Tc2FeAs (I-4)

The starting structure is that of Tc3P (I-4), with the Tc on one of its sites replaced by Fe, and P replaced by As.

VASP relaxed the atoms and the lattice in PBE, with PBE PAW potentials (Fe_pv, As, Tc_pv), a 520 eV cutoff, Gaussian smearing of 0.1 eV and 6×6×6 k-points along the computed cell's own vectors. The spins are collinear and spin–orbit coupling is left out, so no moment has an orbital part. An atom's moment is the part within a sphere round it, so the atoms' moments needn't add up to the cell's. In a test, such moments on V to Ni lay typically 0.2 to 0.4 μB from measured ordered moments. In a test, a search of spin orders like the one below ended with antiparallel spins for three in four known antiferromagnets, and with parallel ones for seven in eight ferromagnets.

Computing times, on virtual CPUs of a shared Intel Xeon server
Method | k-points | Work | Runs | Total CPU time
PBE (VASP) | 6×6×6 | 1 cell of 16 atoms, relaxed | 7 | 7.7 h
A total includes any relaxation, mostly from another method's geometry, and further runs for band edges, spin states, other properties or references, whose cells and meshes can differ.

The PBE formation energy is against the pure elements, each relaxed by the same method, and has no fitted corrections. In a test on known compounds, such values lay typically 0.05 eV per atom from measured enthalpies, and over 0.18 in one case of ten. It doesn't show whether the crystal is stable against other compounds.

The crystal is tetragonal (I-4). Its 16-atom cell in fractional coordinates:
a, b, c = 7.195, 7.195, 7.195 Å; α, β, γ = 96.61°, 96.61°, 140.33°
Fe 0.1245 0.3145 0.8867
Fe 0.7622 0.8755 0.1901
Fe 0.6855 0.5721 0.8099
Fe 0.4279 0.2378 0.1133
As 0.9524 0.7109 0.1449
As 0.1925 0.0476 0.7585
As 0.2891 0.434 0.2415
As 0.566 0.8075 0.8551
Tc 0.1575 0.7139 0.878
Tc 0.7205 0.8425 0.5565
Tc 0.2861 0.164 0.4435
Tc 0.836 0.2795 0.122
Tc 0.4616 0.9287 0.3154
Tc 0.8538 0.5384 0.4672
Tc 0.0713 0.3867 0.5328
Tc 0.6133 0.1462 0.6846

Spin moments in μB, in the same order of atoms:
PBE: 2.05 2.05 2.05 2.05 −0.01 −0.01 −0.01 −0.01 0.08 0.08 0.08 0.08 −0.05 −0.05 −0.05 −0.05

Property | Method and value
Net spin moment of the 16-atom cell | PBE gives 8.26 μB
Formation energy | PBE gives −0.038 eV/atom
Volume | PBE gives 13.98 Å³ per atom

In PBE the state given has parallel spins, and no gap or one of under 0.1 eV. Its spins started with sizes of 3 μB on Fe. The crystal was first relaxed from a start with parallel spins, and two other patterns of signs were then tried at that geometry. The first state is the one given. The nearest other had antiparallel spins that don't cancel, with a net moment of 4.21 μB for this cell, and lay 44 meV per atom of Fe above it. An order that wasn't tried may lie lower. The relaxation kept the symmetry of the atoms and their starting spins. Any distortions of under 0.02 Å were then averaged out.